Cs2K2Mn3O5 (P-1)

The starting structure is that of Cs2K2Cd3O5 (P-1), with Cd replaced by Mn.

VASP relaxed the atoms and the lattice in PBE+U, with PBE PAW potentials (O, K_sv, Mn_pv, Cs_sv), a 520 eV cutoff, Gaussian smearing of 0.05 eV, U = 3.9 eV on Mn d and 4×3×3 k-points along the computed cell's own vectors. r2SCAN was run once at that geometry, with no U, from the same starting spins. The spins are collinear and spin–orbit coupling is left out, so no moment has an orbital part. An atom's moment is the part within a sphere round it, so the atoms' moments needn't add up to the cell's. In a test, such moments on V to Ni lay typically 0.2 to 0.4 μB from measured ordered moments. In a test, a search of spin orders like the one below ended with antiparallel spins for three in four known antiferromagnets, and with parallel ones for seven in eight ferromagnets.

Computing times, on virtual CPUs of a shared Intel Xeon server
Method | k-points | Work | Runs | Total CPU time
PBE+U (VASP) | 4×3×3 | 1 cell of 24 atoms, relaxed | 7 | 5.8 h
r2SCAN (VASP) | 4×3×3 | 1 cell of 24 atoms, fixed geometry | 1 | 1.8 h
A total includes any relaxation, mostly from another method's geometry, and further runs for band edges, spin states, other properties or references, whose cells and meshes can differ.

The PBE+U formation energy is against the pure elements, each relaxed by the same method but with no U on Mn. It includes the fitted corrections of Wang et al. (2021) that the Materials Project uses: −0.687 eV for each O and −1.668 eV for each Mn. In a test on known compounds, such values lay typically 0.05 eV per atom from measured enthalpies, and over 0.18 in one case of ten. It doesn't show whether the crystal is stable against other compounds.

The crystal is triclinic (P-1). Its 24-atom cell in fractional coordinates:
a, b, c = 6.485, 9.171, 9.172 Å; α, β, γ = 67.49°, 73.06°, 71°
O 0.8006 0.7441 0.9709
O 0.4395 0.3431 0.2698
O 0.1994 0.2559 0.0291
O 0.3388 0.0013 0.4
O 0.6612 0.9987 0.6
O 0.1315 0.2368 0.6661
O 0.5605 0.6569 0.7302
O 0.8685 0.7632 0.3339
O 0.7722 0.1191 0.0378
O 0.2278 0.8809 0.9622
K 0.0555 0.9404 0.6944
K 0.2422 0.5684 0.975
K 0.7578 0.4316 0.025
K 0.9445 0.0596 0.3056
Mn 0.6051 0.8309 0.5055
Mn 0.1153 0.1321 0.913
Mn 0.443 0.1651 0.1723
Mn 0.8847 0.8679 0.087
Mn 0.3949 0.1691 0.4945
Mn 0.557 0.8349 0.8277
Cs 0.0518 0.5714 0.6462
Cs 0.5977 0.2754 0.7499
Cs 0.4023 0.7246 0.2501
Cs 0.9482 0.4286 0.3538

Spin moments in μB, in the same order of atoms:
PBE+U: −0.05 0.00 0.05 0.01 −0.01 0.00 0.00 0.00 0.02 −0.02 0.00 0.00 0.00 0.00 4.49 4.51 4.53 −4.51 −4.49 −4.53 0.00 0.00 0.00 0.00
r2SCAN: −0.10 0.00 0.10 0.04 −0.04 0.00 0.00 0.00 0.03 −0.03 0.00 0.00 0.00 0.00 4.34 4.37 4.39 −4.37 −4.34 −4.39 0.00 0.00 0.00 0.00

Property | Method and value
Net spin moment of the 24-atom cell | PBE+U gives 0.00 μB, r2SCAN gives 0.00 μB
Formation energy | PBE+U gives −1.677 eV/atom
Volume | PBE+U gives 19.49 Å³ per atom

In PBE+U the state given has antiparallel spins that cancel, and a gap at the computed k-points. Its spins started with sizes of 5 μB on Mn. The crystal was first relaxed from a start with parallel spins, and two other patterns of signs were then tried at that geometry. The lower lay 60 meV per atom of Mn below the first state, so it was relaxed in its turn and is the one given. The first had parallel spins, with a net moment of 30.00 μB for this cell. An order that wasn't tried may lie lower. The relaxation kept the symmetry of the atoms and their starting spins. Any distortions of under 0.02 Å were then averaged out.